Relaxed structures: Cu2ZnSnS4

In Cu2ZnSnS4, one Sn atom in 4 was replaced by Be, B or Ca. All runs used one cell of 32 atoms, in which the atoms and the lattice relaxed.

Cu2ZnSnS4 (I-4), relaxed in r2SCAN+D3(BJ)-ATM:
{"group": "I-4", "cell": {"a": 5.393, "c": 10.773}, "sites": [["Cu", "2a", 0, 0, 0], ["Cu", "2c", 0, 0.5, 0.25], ["S", "8g", 0.2354, 0.742, 0.1208], ["Sn", "2d", 0, 0.5, 0.75], ["Zn", "2b", 0, 0, 0.5]]}

Be substituting for Sn in Cu2ZnSnS4 (I-4), 1 in 4, spin-polarized, relaxed in r2SCAN:
{"group": "I-4", "cell": {"a": 7.565, "c": 21.399}, "sites": [["Be", "2c", 0, 0.5, 0.25], ["Cu", "4e", 0, 0, 0.2454], ["Cu", "4f", 0, 0.5, 0.5029], ["Cu", "8g", 0.2393, 0.2509, 0.1289], ["S", "8g", 0.0007, 0.7413, 0.9323], ["S", "8g", 0.0043, 0.2362, 0.6857], ["S", "8g", 0.0048, 0.2648, 0.1941], ["S", "8g", 0.0057, 0.7353, 0.4353], ["Sn", "2a", 0, 0, 0], ["Sn", "2b", 0, 0, 0.5], ["Sn", "2d", 0, 0.5, 0.75], ["Zn", "8g", 0.2358, 0.744, 0.1304]]}

Be substituting for Sn in Cu2ZnSnS4 (I-4), 1 in 4, spin-polarized, relaxed in PBEsol:
{"group": "I-4", "cell": {"a": 7.507, "c": 21.231}, "sites": [["Be", "2c", 0, 0.5, 0.25], ["Cu", "4e", 0, 0, 0.2458], ["Cu", "4f", 0, 0.5, 0.5031], ["Cu", "8g", 0.2402, 0.2513, 0.1288], ["S", "8g", 0.0022, 0.7386, 0.9316], ["S", "8g", 0.0051, 0.2329, 0.6853], ["S", "8g", 0.0061, 0.2638, 0.1943], ["S", "8g", 0.0065, 0.7321, 0.4349], ["Sn", "2a", 0, 0, 0], ["Sn", "2b", 0, 0, 0.5], ["Sn", "2d", 0, 0.5, 0.75], ["Zn", "8g", 0.2357, 0.7445, 0.1305]]}

Be substituting for Sn in Cu2ZnSnS4 (I-4), 1 in 4, spin-polarized, relaxed in r2SCAN+D3(BJ)-ATM:
{"group": "I-4", "cell": {"a": 7.531, "c": 21.318}, "sites": [["Be", "2c", 0, 0.5, 0.25], ["Cu", "4e", 0, 0, 0.2455], ["Cu", "4f", 0, 0.5, 0.503], ["Cu", "8g", 0.2395, 0.2509, 0.1288], ["S", "8g", 0.0007, 0.741, 0.9322], ["S", "8g", 0.0042, 0.2357, 0.6856], ["S", "8g", 0.0052, 0.2647, 0.1941], ["S", "8g", 0.0057, 0.7349, 0.4353], ["Sn", "2a", 0, 0, 0], ["Sn", "2b", 0, 0, 0.5], ["Sn", "2d", 0, 0.5, 0.75], ["Zn", "8g", 0.2355, 0.744, 0.1305]]}

B substituting for Sn in Cu2ZnSnS4 (I-4), 1 in 4, relaxed in r2SCAN:
{"group": "I-4", "cell": {"a": 7.531, "c": 21.285}, "sites": [["B", "2c", 0, 0.5, 0.25], ["Cu", "4e", 0, 0, 0.2479], ["Cu", "4f", 0, 0.5, 0.5073], ["Cu", "8g", 0.2358, 0.2566, 0.1303], ["S", "8g", 0.0009, 0.7466, 0.9292], ["S", "8g", 0.0037, 0.2809, 0.1982], ["S", "8g", 0.0043, 0.2367, 0.6852], ["S", "8g", 0.006, 0.7318, 0.437], ["Sn", "2a", 0, 0, 0], ["Sn", "2b", 0, 0, 0.5], ["Sn", "2d", 0, 0.5, 0.75], ["Zn", "8g", 0.2352, 0.7377, 0.1309]]}

B substituting for Sn in Cu2ZnSnS4 (I-4), 1 in 4, relaxed in PBEsol:
{"group": "I-4", "cell": {"a": 7.459, "c": 21.205}, "sites": [["B", "2c", 0, 0.5, 0.25], ["Cu", "4e", 0, 0, 0.248], ["Cu", "4f", 0, 0.5, 0.5076], ["Cu", "8g", 0.2358, 0.2572, 0.1302], ["S", "8g", 0.0028, 0.7441, 0.9286], ["S", "8g", 0.0044, 0.2792, 0.1984], ["S", "8g", 0.0054, 0.2336, 0.6847], ["S", "8g", 0.0069, 0.7284, 0.4368], ["Sn", "2a", 0, 0, 0], ["Sn", "2b", 0, 0, 0.5], ["Sn", "2d", 0, 0.5, 0.75], ["Zn", "8g", 0.235, 0.7383, 0.1307]]}

B substituting for Sn in Cu2ZnSnS4 (I-4), 1 in 4, relaxed in r2SCAN+D3(BJ)-ATM:
{"group": "I-4", "cell": {"a": 7.497, "c": 21.22}, "sites": [["B", "2c", 0, 0.5, 0.25], ["Cu", "4e", 0, 0, 0.2476], ["Cu", "4f", 0, 0.5, 0.5075], ["Cu", "8g", 0.2357, 0.2565, 0.1303], ["S", "8g", 0.001, 0.7465, 0.9291], ["S", "8g", 0.0038, 0.2805, 0.1982], ["S", "8g", 0.0044, 0.2362, 0.6851], ["S", "8g", 0.0061, 0.7313, 0.4371], ["Sn", "2a", 0, 0, 0], ["Sn", "2b", 0, 0, 0.5], ["Sn", "2d", 0, 0.5, 0.75], ["Zn", "8g", 0.2351, 0.7376, 0.1309]]}

Ca substituting for Sn in Cu2ZnSnS4 (I-4), 1 in 4, relaxed in r2SCAN:
{"group": "I-4", "cell": {"a": 7.661, "c": 21.921}, "sites": [["Ca", "2c", 0, 0.5, 0.25], ["Cu", "4e", 0, 0, 0.2467], ["Cu", "4f", 0, 0.5, 0.0058], ["Cu", "8g", 0.2472, 0.7492, 0.8764], ["S", "8g", 0.0012, 0.7436, 0.4333], ["S", "8g", 0.0025, 0.2388, 0.6857], ["S", "8g", 0.0043, 0.2222, 0.1783], ["S", "8g", 0.0062, 0.7304, 0.9401], ["Sn", "2a", 0, 0, 0], ["Sn", "2b", 0, 0, 0.5], ["Sn", "2d", 0, 0.5, 0.75], ["Zn", "8g", 0.2387, 0.2473, 0.8754]]}

Ca substituting for Sn in Cu2ZnSnS4 (I-4), 1 in 4, relaxed in PBEsol:
{"group": "I-4", "cell": {"a": 7.599, "c": 21.749}, "sites": [["Ca", "2c", 0, 0.5, 0.25], ["Cu", "4e", 0, 0, 0.248], ["Cu", "4f", 0, 0.5, 0.0058], ["Cu", "8g", 0.2468, 0.7479, 0.8762], ["S", "8g", 0.0025, 0.7405, 0.4327], ["S", "8g", 0.0034, 0.2355, 0.6852], ["S", "8g", 0.0056, 0.2203, 0.1786], ["S", "8g", 0.0076, 0.7276, 0.9394], ["Sn", "2a", 0, 0, 0], ["Sn", "2b", 0, 0, 0.5], ["Sn", "2d", 0, 0.5, 0.75], ["Zn", "8g", 0.239, 0.2472, 0.8753]]}

Ca substituting for Sn in Cu2ZnSnS4 (I-4), 1 in 4, relaxed in r2SCAN+D3(BJ)-ATM:
{"group": "I-4", "cell": {"a": 7.627, "c": 21.834}, "sites": [["Ca", "2c", 0, 0.5, 0.25], ["Cu", "4e", 0, 0, 0.247], ["Cu", "4f", 0, 0.5, 0.0061], ["Cu", "8g", 0.2471, 0.7486, 0.8764], ["S", "8g", 0.0011, 0.7434, 0.4331], ["S", "8g", 0.0024, 0.2384, 0.6856], ["S", "8g", 0.0046, 0.2219, 0.1784], ["S", "8g", 0.0064, 0.7299, 0.9401], ["Sn", "2a", 0, 0, 0], ["Sn", "2b", 0, 0, 0.5], ["Sn", "2d", 0, 0.5, 0.75], ["Zn", "8g", 0.2385, 0.2474, 0.8754]]}
